Relaxed structures: Cs2N2O3S3

In Cs2N2O3S3, every Cs atom was replaced by K, Rb or Tl. Each began in the structure of Cs2N2O3S3, and the atoms and the lattice relaxed within its symmetry.

Tl2N2O3S3 (Pm), held on the lattice of Cs2N2O3S3, relaxed in PBEsol (VASP):
{"group": "Pm", "cell": {"a": 5.556, "b": 6.194, "c": 6.931, "beta": 95.5}, "sites": [["N", "1a", 0.9213, 0, 0.0339], ["N", "1b", 0.0394, 0.5, 0.4269], ["O", "1a", 0.7007, 0, 0.0579], ["O", "1a", 0.9954, 0, 0.87], ["O", "1b", 0.951, 0.5, 0.2519], ["S", "1a", 0.1324, 0, 0.2358], ["S", "1b", 0.345, 0.5, 0.4833], ["S", "1b", 0.8545, 0.5, 0.6055], ["Tl", "1a", 0.7097, 0, 0.4786], ["Tl", "1b", 0.3506, 0.5, 0.0561]]}
